Relaxed structures: Zr2PdSi2

Films of Zr2PdSi2 with (100) faces were cut to different thicknesses. Each has the bulk's composition, and bare surfaces. Indices refer to the conventional cell of the ordered crystal (Immm). The in-plane lattice was held at the bulk's, and all atoms relaxed.

The (100) surface of Zr2PdSi2 (Immm), 3.8 Å film, relaxed in r2SCAN:
10
Lattice="8.2487 0 0 0 5.4059 0 0 0 14.8955" pbc="T T F"
Pd 0 0 6.335
Si 4.124 1.297 6.589
Si 4.124 4.109 6.589
Zr 1.712 2.703 6.726
Zr 6.536 2.703 6.726
Zr 2.412 0 8.17
Zr 5.837 0 8.17
Si 0 1.406 8.307
Si 0 4 8.307
Pd 4.124 2.703 8.561

The (100) surface of Zr2PdSi2 (Immm), 3.8 Å film, relaxed in PBEsol:
10
Lattice="8.1811 0 0 0 5.3655 0 0 0 14.8955" pbc="T T F"
Pd 0 0 6.383
Si 4.091 1.298 6.529
Si 4.091 4.068 6.529
Zr 1.679 2.683 6.756
Zr 6.502 2.683 6.756
Zr 2.412 0 8.139
Zr 5.769 0 8.139
Si 0 1.385 8.366
Si 0 3.98 8.366
Pd 4.091 2.683 8.512

The (100) surface of Zr2PdSi2 (Immm), 5.7 Å film, relaxed in r2SCAN:
15
Lattice="8.2487 0 0 0 5.4059 0 0 0 16.7909" pbc="T T F"
Si 4.124 1.214 6.482
Si 4.124 4.192 6.482
Pd 0 0 6.575
Zr 1.747 2.703 6.657
Zr 6.502 2.703 6.657
Zr 2.457 0 8.395
Zr 5.792 0 8.395
Si 0 1.535 8.395
Pd 4.124 2.703 8.395
Si 0 3.871 8.395
Zr 1.747 2.703 10.134
Zr 6.502 2.703 10.134
Pd 0 0 10.216
Si 4.124 1.214 10.309
Si 4.124 4.192 10.309

The (100) surface of Zr2PdSi2 (Immm), 5.7 Å film, relaxed in PBEsol:
15
Lattice="8.1811 0 0 0 5.3655 0 0 0 16.7909" pbc="T T F"
Si 4.091 1.213 6.486
Si 4.091 4.153 6.486
Pd 0 0 6.573
Zr 1.717 2.683 6.664
Zr 6.465 2.683 6.664
Zr 2.433 0 8.395
Zr 5.748 0 8.395
Si 0 1.514 8.395
Pd 4.091 2.683 8.395
Si 0 3.852 8.395
Zr 1.717 2.683 10.127
Zr 6.465 2.683 10.127
Pd 0 0 10.218
Si 4.091 1.213 10.305
Si 4.091 4.153 10.305

The (100) surface of Zr2PdSi2 (Immm), 7.6 Å film, relaxed in r2SCAN:
20
Lattice="8.2487 0 0 0 5.4059 0 0 0 18.6864" pbc="T T F"
Pd 0 0 6.447
Si 4.124 1.247 6.55
Zr 1.762 2.703 6.608
Zr 6.487 2.703 6.608
Si 4.124 4.159 6.55
Si 0 1.517 8.305
Si 0 3.889 8.305
Zr 2.449 0 8.403
Zr 5.8 0 8.403
Pd 4.124 2.703 8.537
Pd 0 0 10.15
Zr 1.675 2.703 10.283
Zr 6.573 2.703 10.283
Si 4.124 1.186 10.382
Si 4.124 4.22 10.382
Zr 2.363 0 12.079
Zr 5.886 0 12.079
Si 0 1.456 12.136
Si 0 3.949 12.136
Pd 4.124 2.703 12.239

The (100) surface of Zr2PdSi2 (Immm), 7.6 Å film, relaxed in PBEsol:
20
Lattice="8.1811 0 0 0 5.3655 0 0 0 18.6864" pbc="T T F"
Pd 0 0 6.468
Si 4.091 1.248 6.546
Si 4.091 4.118 6.546
Zr 1.719 2.683 6.614
Zr 6.463 2.683 6.614
Si 0 1.503 8.332
Si 0 3.862 8.332
Zr 2.423 0 8.391
Zr 5.758 0 8.391
Pd 4.091 2.683 8.522
Pd 0 0 10.164
Zr 1.668 2.683 10.295
Zr 6.514 2.683 10.295
Si 4.091 1.179 10.355
Si 4.091 4.186 10.355
Zr 2.372 0 12.072
Zr 5.809 0 12.072
Si 0 1.435 12.141
Si 0 3.931 12.141
Pd 4.091 2.683 12.218
